Computed properties of CoZr3Ni2Si3 (P3m1)

CoZr3Ni2Si3 was modelled from CoPt3Ni2Si3 (P3m1; itself made from NiSi2 by substitution) by replacing Pt by Zr.

Method
Structure relaxed by PBE in the program VASP.

The cell's proportions changed by 32% as it relaxed. A machine-learned potential finds that this structure, once disturbed, distorts and gains at least 9 meV per atom. The density of states is a broadened average over interpolated bands, and can be 20% or more from the value at the Fermi level itself. The properties listed below are for a state with no moment on Co or Ni.

Structure
The crystal is trigonal (P3m1). Its primitive cell in JSON:
{"lattice_angstrom": [[3.9621, 0.0, 0.0], [-1.981, 3.4313, 0.0], [0.0, 0.0, 11.1121]], "species": ["Si", "Si", "Si", "Co", "Ni", "Ni", "Zr", "Zr", "Zr"], "fractional": [[0.0, 0.0, 0.7283], [0.3333, 0.6667, 0.582], [0.0, 0.0, 0.2631], [0.0, 0.0, 0.0048], [0.6667, 0.3333, 0.6579], [0.3333, 0.6667, 0.3372], [0.6667, 0.3333, 0.8976], [0.6667, 0.3333, 0.4201], [0.3333, 0.6667, 0.109]]}

Properties
Method | Formation energy (eV/atom) | Volume per atom (Å³) | Density of states at E_F (states/eV per atom)
PBE | −0.460 | 16.79 | 0.57

It has no band gap in PBE. The machine-learned potential SevenNet-l3i5 has no result, as it relaxes the parent to another structure.